Relaxed structures: Al2AsSb

In Al2AsSb, one As atom in 9 was replaced by P or Te. All runs used one cell of 36 atoms, in which the atoms and the lattice relaxed.

P substituting for As in Al2AsSb (P3m1), 1 in 9, relaxed in PBE:
{"group": "R3m", "cell": {"a": 12.62, "c": 20.785}, "sites": [["Al", "3a", 0, 0, 0.1171], ["Al", "3a", 0, 0, 0.4502], ["Al", "3a", 0, 0, 0.7869], ["Al", "9b", 0.2163, 0.1082, 0.9382], ["Al", "9b", 0.2218, 0.1109, 0.6065], ["Al", "9b", 0.2221, 0.4443, 0.9392], ["Al", "18c", 0.0005, 0.3338, 0.7832], ["As", "3a", 0, 0, 0.2368], ["As", "3a", 0, 0, 0.5699], ["As", "18c", 0, 0.3324, 0.9032], ["P", "3a", 0, 0, 0.9031], ["Sb", "9b", 0.2211, 0.1105, 0.7361], ["Sb", "9b", 0.2213, 0.1107, 0.0676], ["Sb", "9b", 0.2221, 0.111, 0.4018]]}

Te substituting for As in Al2AsSb (P3m1), 1 in 9, spin-polarized, relaxed in PBE:
{"group": "R3m", "cell": {"a": 12.791, "c": 20.775}, "sites": [["Al", "3a", 0, 0, 0.1067], ["Al", "3a", 0, 0, 0.4491], ["Al", "3a", 0, 0, 0.784], ["Al", "9b", 0.2116, 0.4231, 0.9415], ["Al", "9b", 0.2204, 0.1102, 0.6055], ["Al", "9b", 0.2217, 0.1109, 0.9379], ["Al", "18c", 0.0017, 0.3345, 0.4502], ["As", "3a", 0, 0, 0.5695], ["As", "3a", 0, 0, 0.9042], ["As", "18c", 0.0011, 0.337, 0.2369], ["Sb", "9b", 0.2204, 0.4408, 0.7348], ["Sb", "9b", 0.2212, 0.1106, 0.7355], ["Sb", "9b", 0.2214, 0.4429, 0.0704], ["Te", "3a", 0, 0, 0.2378]]}
